Relaxed structures: Ga3AlN3P

In Ga3AlN3P, every P atom was replaced by As or Sb. Each began in the structure of Ga3AlN3P, and the atoms and the lattice relaxed within its symmetry.

Ga3AlN3P (P3m1), relaxed in LDA (VASP):
{"group": "P3m1", "cell": {"a": 3.281, "c": 10.914}, "sites": [["Al", "1b", "1/3", "2/3", 0.5108], ["Ga", "1b", "1/3", "2/3", 0.9693], ["Ga", "1c", "2/3", "1/3", 0.2854], ["Ga", "1c", "2/3", "1/3", 0.7378], ["N", "1b", "1/3", "2/3", 0.6836], ["N", "1c", "2/3", "1/3", 0.4632], ["N", "1c", "2/3", "1/3", 0.9163], ["P", "1b", "1/3", "2/3", 0.1836]]}

Ga3AlN3As (P3m1), relaxed in LDA (VASP):
{"group": "P3m1", "cell": {"a": 3.272, "c": 11.314}, "sites": [["Al", "1b", "1/3", "2/3", 0.5165], ["As", "1b", "1/3", "2/3", 0.1785], ["Ga", "1b", "1/3", "2/3", 0.9589], ["Ga", "1c", "2/3", "1/3", 0.2981], ["Ga", "1c", "2/3", "1/3", 0.7358], ["N", "1b", "1/3", "2/3", 0.6831], ["N", "1c", "2/3", "1/3", 0.47], ["N", "1c", "2/3", "1/3", 0.9091]]}

Ga3AlN3Sb (P3m1), relaxed in LDA (VASP):
{"group": "P3m1", "cell": {"a": 3.116, "c": 13.831}, "sites": [["Al", "1b", "1/3", "2/3", 0.5491], ["Ga", "1b", "1/3", "2/3", 0.9217], ["Ga", "1c", "2/3", "1/3", 0.3638], ["Ga", "1c", "2/3", "1/3", 0.733], ["N", "1b", "1/3", "2/3", 0.6855], ["N", "1c", "2/3", "1/3", 0.5076], ["N", "1c", "2/3", "1/3", 0.8731], ["Sb", "1b", "1/3", "2/3", 0.1161]]}
